Tetragonal MnCuCo2Pt2Ni2 from first principles

This crystal was modelled from FeCoPtNi (P4/mmm; itself made from FePt2Ni by substitution) by making a 2 + 2 superlattice of Fe and Mn (001) planes, then replacing Fe by Cu.

How was it computed?
The DFT code relaxed the cell in PBE, with the DFT code's soft PAW datasets, plane waves to 420 eV, Gaussian smearing of 0.1 eV. A copy was also relaxed with the machine-learned potential MACE-MPA-0 and r2SCAN.

Computing times, on virtual CPUs of a shared Intel Xeon (Granite Rapids) server
Method | k-points | Work | Runs | Total CPU time
PBE | 9×9×3 | 3 cells of 16 atoms, relaxed | 22 | 96 min
r2SCAN | 9×9×3 | 3 cells of 16 atoms, relaxed | 16 | 2.6 h
MACE-MPA-0 | n/a | 3 cells of 16 atoms, relaxed, some with phonons and elastic constants | 107 | 1.7 min
This crystal was computed as one of a series. A total includes any relaxation, mostly from another method's geometry, and further runs for band edges, spin states, other properties or references, whose cells and meshes can differ.

The formation energy's elemental references include antiferromagnetic fcc Mn. Bulk MnCuCo2Pt2Ni2 was computed with parallel spins. At its relaxed geometry under PBE, the lower of two antiparallel starts ends within 15 meV per magnetic atom, so the true order is left open.

Where are the atoms?
{"space_group": "P4/mmm (No. 123)", "abc_angstrom": [3.774, 3.774, 14.22], "angles": [90, 90, 90], "sites": [["Mn", "2g", 0, 0, 0.3655], ["Cu", "2g", 0, 0, 0.131], ["Co", "4i", 0, 0.5, 0.2462], ["Ni", "2h", 0.5, 0.5, 0.3657], ["Ni", "2h", 0.5, 0.5, 0.1349], ["Pt", "2f", 0, 0.5, 0], ["Pt", "2e", 0, 0.5, 0.5]]}

What does the calculation predict?
Method | Formation energy (eV/atom) | Spin moment per atom (μB) | Volume per atom (Å³) | Bulk modulus (GPa)
PBE | −0.032 | 1.04 | 12.66 | n/a
MACE-MPA-0 | −0.059 | n/a | 12.78 | 183
r2SCAN | n/a | 1.16 | 12.51 | n/a

It has no band gap in PBE, and the states at the Fermi level are mainly Co d and Ni d.

What is known of its stability?
At 0 K, MACE-MPA-0 finds no imaginary vibration in a supercell of 64 atoms.